Crystal record: Zn2GeSi2O8 (C2/m)

The starting structure is that of Ga4GeO8 (C2/m), with Ga replaced by equal parts of Zn and Si in one ordered arrangement.

Structure relaxed by r2SCAN in the program VASP. Also run on that structure: WC (Quantum ESPRESSO). Relaxed separately: PBEsol (VASP) and the machine-learned potential SevenNet-l3i5.

Computing times, on virtual CPUs of a shared Intel Xeon server
Method | k-points | One run
r2SCAN (VASP) | 9×9×9 | not given
r2SCAN (GPAW) | 9×9×9 | 55 min on 8 CPUs
PBEsol (VASP) | 9×9×9 | not given
WC (Quantum ESPRESSO) | 9×9×9 | not given
r2SCAN+D3(BJ) (GPAW) | 9×9×9 | 55 min on 8 CPUs
SevenNet-l3i5 | n/a | 1.3 s on 1 CPU
One run is the wall time to compute the 13-atom cell from scratch, at fixed geometry with those k-points, plus any analysis of its bands, orbitals and charges, which differs between methods.

The crystal is monoclinic (C2/m). Its primitive cell in POSCAR format:
Zn2GeSi2O8
1.0
0 -2.9436 0
-6.3033 1.4718 0.035
-0.6814 1.4718 -7.5875
O Si Zn Ge
8 2 2 1
Direct
0.9118 0.5388 0.2848
0.0882 0.4612 0.7152
0.4548 0.8144 0.0952
0.5452 0.1856 0.9048
0.6284 0.8013 0.4554
0.8358 0.8669 0.8047
0.1642 0.1331 0.1953
0.3716 0.1987 0.5446
0.476 0.6685 0.2836
0.524 0.3315 0.7164
0.7605 0.1643 0.3568
0.2395 0.8357 0.6432
0 0 0

Zn has 6 O at 1.94 to 2.38 Å; Si has 4 O at 1.61 to 1.68 Å; Ge has 6 O at 1.77 to 1.98 Å.

At 0 K, SevenNet-l3i5 finds no imaginary vibration in a supercell of 26 atoms.

Property | r2SCAN | PBEsol | SevenNet-l3i5 | WC
Band gap (eV) | 2.79 | 2.07 | n/a | 2.16
Formation energy (eV/atom) | −2.232 | −2.087 | −1.980 | n/a
Volume per atom (Å³) | 10.83 | 10.89 | 11.46 | n/a
Bulk modulus (GPa) | n/a | n/a | 77 | n/a
Harmonic-mean electron mass (m_e) | 0.372 | 0.357 | n/a | n/a

In r2SCAN the valence edge is mainly O p and Zn d. The force field rigid-ion Morse disagrees on the bulk modulus, giving 143 GPa.